Zn3PbO4 (R3m)

Zn3PbO4 was built from Sn3GeO4 (Cm; itself made from SnO by substitution) by replacing Ge by Pb, then replacing Sn by Zn.

How was it computed?
We optimised the atoms and lattice with plane-wave rev-vdW-DF2 in VASP, keeping the symmetry.

Computing times, on virtual CPUs of a shared server
Method | k-points | One run
rev-vdW-DF2 (VASP) | 11×11×3 | 4.3 min on 2 CPUs
One run is the wall time to compute the 8-atom cell from scratch, at fixed geometry with those k-points, plus any analysis of its bands, orbitals and charges, which differs between methods.

An atom moved by 1.2 Å as the cell relaxed, so its bonds may not be those that it was built with. The cell's proportions changed by 72% as it relaxed. Spin-orbit coupling is left out of the properties listed below, though the crystal holds Pb.

Where are the atoms?
Trigonal, R3m (No. 160, hexagonal axes), with a = 3.335 Å, c = 33.944 Å
O 3a (0, 0, 0.7826), 3a (0, 0, 0.2675), 3a (0, 0, 0.5248), 3a (0, 0, 0.6778)
Pb 3a (0, 0, 0.0780)
Zn 3a (0, 0, 0.5842), 3a (0, 0, 0.8415), 3a (0, 0, 0.3266)

Zn has 4 O at 2.00 to 2.02 Å; Pb has 3 O at 2.32 Å.

What does the calculation predict?
Property | rev-vdW-DF2
Band gap (eV) | 0.94
Formation energy (eV/atom) | −1.408
Volume per atom (Å³) | 13.63
Harmonic-mean electron mass (m_e) | 0.171
Harmonic-mean hole mass (m_e) | 0.58

In rev-vdW-DF2 the gap is direct; the valence edge is mainly O p; the conduction edge is mainly Zn s and O s.